Computed properties of TiMoAl6 (Cmmm)

TiMoAl6 was built from TiTaAl6 (Cmmm; itself made from TaAl3 by substitution) by replacing Ta by Mo.

How was it computed?
We optimised the atoms and lattice with plane-wave r2SCAN in VASP, keeping the symmetry. For comparison we relaxed it with PBEsol (GPAW) and the machine-learned potential PET-MAD-S 1.6.

Computing times, on virtual CPUs of a shared Intel Xeon server
Method | k-points | One run
r2SCAN (VASP) | 9×9×7 | not given
PBEsol (GPAW) | 9×9×7 | 2.6 min on 4 CPUs
SCAN (VASP) | 9×9×7 | not given
PET-MAD-S 1.6 | n/a | under 1 s on 1 CPU
One run is the wall time to compute the 8-atom cell from scratch, at fixed geometry with those k-points, plus any analysis of its bands, orbitals and charges, which differs between methods.

The density of states is a broadened average over interpolated bands, and can be 20% or more from the value at the Fermi level itself.

Where are the atoms?
The crystal is orthorhombic (Cmmm). Its primitive cell in POSCAR format:
TiMoAl6
1.0
2.6807 -4.2054 0
2.6807 4.2054 0
0 0 5.3644
Al Ti Mo
6 1 1
Direct
0.5 0.5 0
0 0.5 0.2505
0.5 0 0.2505
0 0 0.5
0.5 0 0.7495
0 0.5 0.7495
0.5 0.5 0.5
0 0 0

What is known of its stability?
At 0 K, PET-MAD-S 1.6 finds no imaginary vibration in a supercell of 64 atoms.

What does the calculation predict?
Method | Formation energy (eV/atom) | Volume per atom (Å³) | Bulk modulus (GPa) | Density of states at E_F (states/eV per atom)
r2SCAN | −0.415 | 15.12 | n/a | 0.22
PBEsol | −0.369 | 15.12 | n/a | 0.26
PET-MAD-S 1.6 | −0.414 | 15.15 | 112 | n/a

It has no band gap in r2SCAN, and the states at the Fermi level are mainly Ti d and Mo d.